Relaxed structures: CaLa2SnO6

In CaLa2SnO6, one Sn atom in 4 was replaced by Nb or Ta. All runs used one cell of 40 atoms, in which the atoms and the lattice relaxed.

CaLa2SnO6 (R-3), relaxed in r2SCAN (VASP):
{"group": "R-3", "cell": {"a": 5.963, "c": 14.17}, "sites": [["Ca", "3b", 0, 0, 0.5], ["La", "6c", 0, 0, 0.2359], ["O", "18f", 0.0333, 0.4099, 0.7524], ["Sn", "3a", 0, 0, 0]]}

CaLa2SnO6 (R-3), relaxed in BEEF-vdW (VASP):
{"group": "R-3", "cell": {"a": 6.025, "c": 14.411}, "sites": [["Ca", "3b", 0, 0, 0.5], ["La", "6c", 0, 0, 0.2339], ["O", "18f", 0.0338, 0.4076, 0.7529], ["Sn", "3a", 0, 0, 0]]}

Nb substituting for Sn in CaLa2SnO6 (R-3), 1 in 4, spin-polarized, relaxed in r2SCAN (VASP):
{"group": "R-3", "cell": {"a": 11.947, "c": 14.054}, "sites": [["Ca", "3b", 0, 0, 0.5], ["Ca", "9d", 0, 0.5, 0.5], ["La", "6c", 0, 0, 0.2287], ["La", "18f", 0.0014, 0.5011, 0.2382], ["Nb", "3a", 0, 0, 0], ["O", "18f", 0.0144, 0.3108, 0.2497], ["O", "18f", 0.0179, 0.8135, 0.2459], ["O", "18f", 0.0229, 0.87, 0.9189], ["O", "18f", 0.0402, 0.1853, 0.4212], ["Sn", "9e", 0, 0.5, 0]]}

Nb substituting for Sn in CaLa2SnO6 (R-3), 1 in 4, spin-polarized, relaxed in PBEsol (Quantum ESPRESSO):
{"group": "R-3", "cell": {"a": 11.898, "c": 13.972}, "sites": [["Ca", "3b", 0, 0, 0.5], ["Ca", "9d", 0, 0.5, 0.5], ["La", "6c", 0, 0, 0.2268], ["La", "18f", 0.0009, 0.5011, 0.2362], ["Nb", "3a", 0, 0, 0], ["O", "18f", 0.0147, 0.3111, 0.248], ["O", "18f", 0.0179, 0.8133, 0.2445], ["O", "18f", 0.0234, 0.871, 0.9182], ["O", "18f", 0.0398, 0.185, 0.4221], ["Sn", "9e", 0, 0.5, 0]]}

Nb substituting for Sn in CaLa2SnO6 (R-3), 1 in 4, spin-polarized, relaxed in BEEF-vdW (VASP):
{"group": "R-3", "cell": {"a": 12.063, "c": 14.276}, "sites": [["Ca", "3b", 0, 0, 0.5], ["Ca", "9d", 0, 0.5, 0.5], ["La", "6c", 0, 0, 0.2275], ["La", "18f", 0.001, 0.5011, 0.2366], ["Nb", "3a", 0, 0, 0], ["O", "18f", 0.0148, 0.3122, 0.2488], ["O", "18f", 0.0179, 0.8143, 0.2455], ["O", "18f", 0.022, 0.8703, 0.9187], ["O", "18f", 0.0387, 0.1851, 0.4213], ["Sn", "9e", 0, 0.5, 0]]}

Ta substituting for Sn in CaLa2SnO6 (R-3), 1 in 4, spin-polarized, relaxed in r2SCAN (VASP):
{"group": "R-3", "cell": {"a": 11.952, "c": 14.037}, "sites": [["Ca", "3b", 0, 0, 0.5], ["Ca", "9d", 0, 0.5, 0.5], ["La", "6c", 0, 0, 0.2285], ["La", "18f", 0.0016, 0.501, 0.2383], ["O", "18f", 0.015, 0.3109, 0.249], ["O", "18f", 0.0177, 0.8132, 0.246], ["O", "18f", 0.0236, 0.8702, 0.92], ["O", "18f", 0.0399, 0.1852, 0.4211], ["Sn", "9e", 0, 0.5, 0], ["Ta", "3a", 0, 0, 0]]}

Ta substituting for Sn in CaLa2SnO6 (R-3), 1 in 4, spin-polarized, relaxed in PBEsol (Quantum ESPRESSO):
{"group": "R-3", "cell": {"a": 11.902, "c": 13.966}, "sites": [["Ca", "3b", 0, 0, 0.5], ["Ca", "9d", 0, 0.5, 0.5], ["La", "6c", 0, 0, 0.227], ["La", "18f", 0.0011, 0.5009, 0.2361], ["O", "18f", 0.0153, 0.3112, 0.2474], ["O", "18f", 0.0177, 0.813, 0.2447], ["O", "18f", 0.0239, 0.8714, 0.919], ["O", "18f", 0.0395, 0.1849, 0.422], ["Sn", "9e", 0, 0.5, 0], ["Ta", "3a", 0, 0, 0]]}

Ta substituting for Sn in CaLa2SnO6 (R-3), 1 in 4, spin-polarized, relaxed in BEEF-vdW (VASP):
{"group": "R-3", "cell": {"a": 12.066, "c": 14.272}, "sites": [["Ca", "3b", 0, 0, 0.5], ["Ca", "9d", 0, 0.5, 0.5], ["La", "6c", 0, 0, 0.2278], ["La", "18f", 0.0012, 0.5009, 0.2364], ["O", "18f", 0.0154, 0.3122, 0.2481], ["O", "18f", 0.0176, 0.8137, 0.2457], ["O", "18f", 0.0225, 0.871, 0.9195], ["O", "18f", 0.0383, 0.1848, 0.4211], ["Sn", "9e", 0, 0.5, 0], ["Ta", "3a", 0, 0, 0]]}
